Relaxed structures: TaVC

In TaVC, every V atom was replaced by Ti or W. Each began in the structure of TaVC, and the atoms and the lattice relaxed within its symmetry.

TaVC (Cm), relaxed in PBEsol (our DFT code):
{"group": "Cm", "cell": {"a": 5.165, "b": 8.987, "c": 4.724, "beta": 90.54}, "sites": [["C", "2a", 0.4753, 0.5, 0.9889], ["C", "4b", 0.0093, 0.3338, 0.5079], ["Ta", "2a", 0.3417, 0, 0.7593], ["Ta", "4b", 0.1672, 0.169, 0.244], ["V", "2a", 0.163, 0.5, 0.2553], ["V", "4b", 0.3335, 0.3297, 0.7463]]}

TaVC (Cm), relaxed in SCAN+rVV10 (VASP):
{"group": "Cm", "cell": {"a": 5.186, "b": 9.006, "c": 4.707, "beta": 90.4}, "sites": [["C", "2a", 0.4776, 0.5, 0.99], ["C", "4b", 0.0084, 0.3334, 0.5079], ["Ta", "2a", 0.3435, 0, 0.7594], ["Ta", "4b", 0.1679, 0.1699, 0.2429], ["V", "2a", 0.1626, 0.5, 0.2521], ["V", "4b", 0.3318, 0.3303, 0.7484]]}

TaVC (Cm), relaxed in r2SCAN+SOC (our DFT code):
{"group": "Cm", "cell": {"a": 5.2, "b": 9.037, "c": 4.734, "beta": 90.54}, "sites": [["C", "2a", 0.476, 0.5, 0.9889], ["C", "4b", 0.0093, 0.3337, 0.508], ["Ta", "2a", 0.3429, 0, 0.7595], ["Ta", "4b", 0.1676, 0.1696, 0.2432], ["V", "2a", 0.1624, 0.5, 0.2525], ["V", "4b", 0.3325, 0.3294, 0.7484]]}

TaVC (Cm), relaxed in HSE06 (our DFT code):
{"group": "Cm", "cell": {"a": 5.189, "b": 9.001, "c": 4.709, "beta": 90.64}, "sites": [["C", "2a", 0.4732, 0.5, 0.9881], ["C", "4b", 0.0098, 0.3334, 0.5091], ["Ta", "2a", 0.3458, 0, 0.7623], ["Ta", "4b", 0.1682, 0.1705, 0.241], ["V", "2a", 0.1615, 0.5, 0.2535], ["V", "4b", 0.3317, 0.3288, 0.748]]}

TaVC (Cm), relaxed in HISS (our DFT code):
{"group": "Cm", "cell": {"a": 5.192, "b": 8.96, "c": 4.683, "beta": 90.72}, "sites": [["C", "2a", 0.0269, 0, 0.0119], ["C", "4b", 0.4903, 0.1669, 0.4899], ["Ta", "2a", 0.1512, 0.5, 0.2357], ["Ta", "4b", 0.3317, 0.3284, 0.7607], ["V", "2a", 0.3393, 0, 0.7492], ["V", "4b", 0.1693, 0.1714, 0.251]]}

TaTiC (Cm), relaxed in PBEsol (our DFT code):
{"group": "Cm", "cell": {"a": 5.281, "b": 9.189, "c": 4.881, "beta": 90.17}, "sites": [["C", "2a", 0.4938, 0.5, 0.9962], ["C", "4b", 0.0063, 0.3336, 0.5029], ["Ta", "2a", 0.3314, 0, 0.7421], ["Ta", "4b", 0.1666, 0.1672, 0.2526], ["Ti", "2a", 0.1646, 0.5, 0.2491], ["Ti", "4b", 0.3322, 0.3311, 0.7508]]}

TaTiC (Cm), relaxed in SCAN+rVV10 (VASP):
{"group": "Cm", "cell": {"a": 5.305, "b": 9.224, "c": 4.876, "beta": 90.14}, "sites": [["C", "2a", 0.4971, 0.5, 0.9969], ["C", "4b", 0.0062, 0.3335, 0.5023], ["Ta", "2a", 0.3295, 0, 0.7383], ["Ta", "4b", 0.1665, 0.1673, 0.2541], ["Ti", "2a", 0.1652, 0.5, 0.2467], ["Ti", "4b", 0.3314, 0.3312, 0.7526]]}

TaTiC (Cm), relaxed in r2SCAN+SOC (our DFT code):
{"group": "Cm", "cell": {"a": 5.306, "b": 9.264, "c": 4.904, "beta": 90.29}, "sites": [["C", "2a", 0.4939, 0.5, 0.9965], ["C", "4b", 0.0075, 0.3341, 0.5024], ["Ta", "2a", 0.3276, 0, 0.7391], ["Ta", "4b", 0.1667, 0.1672, 0.2528], ["Ti", "2a", 0.1647, 0.5, 0.2487], ["Ti", "4b", 0.3327, 0.3301, 0.7527]]}

TaTiC (Cm), relaxed in HSE06 (our DFT code):
{"group": "Cm", "cell": {"a": 5.253, "b": 9.285, "c": 4.901, "beta": 90.78}, "sites": [["C", "2a", 0.4847, 0.5, 0.9945], ["C", "4b", 0.0122, 0.3353, 0.5036], ["Ta", "2a", 0.3173, 0, 0.7344], ["Ta", "4b", 0.1677, 0.1669, 0.251], ["Ti", "2a", 0.1658, 0.5, 0.2543], ["Ti", "4b", 0.3363, 0.3258, 0.7538]]}

TaTiC (Cm), relaxed in HISS (our DFT code):
{"group": "Cm", "cell": {"a": 5.23, "b": 9.276, "c": 4.884, "beta": 90.89}, "sites": [["C", "2a", 0.4816, 0.5, 0.9931], ["C", "4b", 0.013, 0.336, 0.5041], ["Ta", "2a", 0.3155, 0, 0.7346], ["Ta", "4b", 0.1673, 0.1671, 0.2503], ["Ti", "2a", 0.1662, 0.5, 0.2559], ["Ti", "4b", 0.338, 0.3246, 0.7538]]}

TaWC (Cm), relaxed in r2SCAN (our DFT code):
{"group": "Cm", "cell": {"a": 5.29, "b": 9.163, "c": 4.847, "beta": 90.03}, "sites": [["C", "2a", 0.4932, 0.5, 0.0056], ["C", "4b", 0.0015, 0.3335, 0.4965], ["Ta", "2a", 0.3422, 0, 0.2388], ["Ta", "4b", 0.1667, 0.17, 0.7574], ["W", "2a", 0.1665, 0.5, 0.7502], ["W", "4b", 0.3309, 0.3332, 0.2488]]}

TaWC (Cm), relaxed in PBEsol (our DFT code):
{"group": "Cm", "cell": {"a": 5.261, "b": 9.116, "c": 4.836, "beta": 90.04}, "sites": [["C", "2a", 0.4928, 0.5, 0.0051], ["C", "4b", 0.0015, 0.3334, 0.4966], ["Ta", "2a", 0.341, 0, 0.2395], ["Ta", "4b", 0.1669, 0.1695, 0.7569], ["W", "2a", 0.1667, 0.5, 0.7491], ["W", "4b", 0.3313, 0.3333, 0.2496]]}

TaWC (Cm), relaxed in r2SCAN+SOC (our DFT code):
{"group": "Cm", "cell": {"a": 5.289, "b": 9.161, "c": 4.842, "beta": 90.01}, "sites": [["C", "2a", 0.0066, 0, 0.9945], ["C", "4b", 0.4986, 0.1665, 0.5034], ["Ta", "2a", 0.1581, 0.5, 0.7609], ["Ta", "4b", 0.3333, 0.3302, 0.2429], ["W", "2a", 0.3333, 0, 0.2495], ["W", "4b", 0.169, 0.1667, 0.7513]]}

TaWC (Cm), relaxed in HSE06 (our DFT code):
{"group": "Cm", "cell": {"a": 5.276, "b": 9.137, "c": 4.833, "beta": 90.04}, "sites": [["C", "2a", 0.007, 0, 0.9943], ["C", "4b", 0.4984, 0.1665, 0.5036], ["Ta", "2a", 0.1576, 0.5, 0.7614], ["Ta", "4b", 0.3334, 0.33, 0.2427], ["W", "2a", 0.3332, 0, 0.2505], ["W", "4b", 0.1692, 0.1666, 0.7506]]}

TaWC (Cm), relaxed in HISS (our DFT code):
{"group": "Cm", "cell": {"a": 5.262, "b": 9.112, "c": 4.811, "beta": 90.01}, "sites": [["C", "2a", 0.0068, 0, 0.9941], ["C", "4b", 0.4985, 0.1663, 0.5035], ["Ta", "2a", 0.1572, 0.5, 0.762], ["Ta", "4b", 0.3336, 0.3299, 0.2426], ["W", "2a", 0.3333, 0, 0.2501], ["W", "4b", 0.1693, 0.1667, 0.7508]]}

TaTiC (Cm), held on the lattice of TaVC, relaxed in r2SCAN (our DFT code):
{"group": "Cm", "cell": {"a": 5.202, "b": 9.043, "c": 4.737, "beta": 90.55}, "sites": [["C", "2a", 0.4903, 0.5, 0.9952], ["C", "4b", 0.0081, 0.3342, 0.5036], ["Ta", "2a", 0.3307, 0, 0.7453], ["Ta", "4b", 0.1664, 0.1675, 0.2497], ["Ti", "2a", 0.1636, 0.5, 0.2467], ["Ti", "4b", 0.3333, 0.3299, 0.7531]]}

TaTiC (Cm), held on the lattice of TaVC, relaxed in PBEsol (our DFT code):
{"group": "Cm", "cell": {"a": 5.165, "b": 8.987, "c": 4.724, "beta": 90.54}, "sites": [["C", "2a", 0.4899, 0.5, 0.9947], ["C", "4b", 0.0072, 0.3341, 0.5037], ["Ta", "2a", 0.3334, 0, 0.7478], ["Ta", "4b", 0.166, 0.1678, 0.2492], ["Ti", "2a", 0.1638, 0.5, 0.2476], ["Ti", "4b", 0.3333, 0.3304, 0.752]]}

TaTiC (Cm), held on the lattice of TaVC, relaxed in r2SCAN+SOC (our DFT code):
{"group": "Cm", "cell": {"a": 5.2, "b": 9.036, "c": 4.734, "beta": 90.54}, "sites": [["C", "2a", 0.4905, 0.5, 0.9952], ["C", "4b", 0.0079, 0.3343, 0.5034], ["Ta", "2a", 0.3308, 0, 0.7455], ["Ta", "4b", 0.1664, 0.1676, 0.2496], ["Ti", "2a", 0.1636, 0.5, 0.2467], ["Ti", "4b", 0.3333, 0.3299, 0.7533]]}

TaTiC (Cm), held on the lattice of TaVC, relaxed in HSE06 (our DFT code):
{"group": "Cm", "cell": {"a": 5.189, "b": 9.001, "c": 4.709, "beta": 90.64}, "sites": [["C", "2a", 0.4839, 0.5, 0.9947], ["C", "4b", 0.0118, 0.3345, 0.504], ["Ta", "2a", 0.3229, 0, 0.7414], ["Ta", "4b", 0.1686, 0.1667, 0.2489], ["Ti", "2a", 0.1627, 0.5, 0.2492], ["Ti", "4b", 0.3348, 0.3275, 0.7545]]}

TaTiC (Cm), held on the lattice of TaVC, relaxed in HISS (our DFT code):
{"group": "Cm", "cell": {"a": 5.192, "b": 8.961, "c": 4.683, "beta": 90.72}, "sites": [["C", "2a", 0.019, 0, 0.0059], ["C", "4b", 0.4868, 0.1649, 0.4958], ["Ta", "2a", 0.1809, 0.5, 0.2597], ["Ta", "4b", 0.3311, 0.3333, 0.7512], ["Ti", "2a", 0.3377, 0, 0.7499], ["Ti", "4b", 0.1633, 0.1737, 0.2453]]}
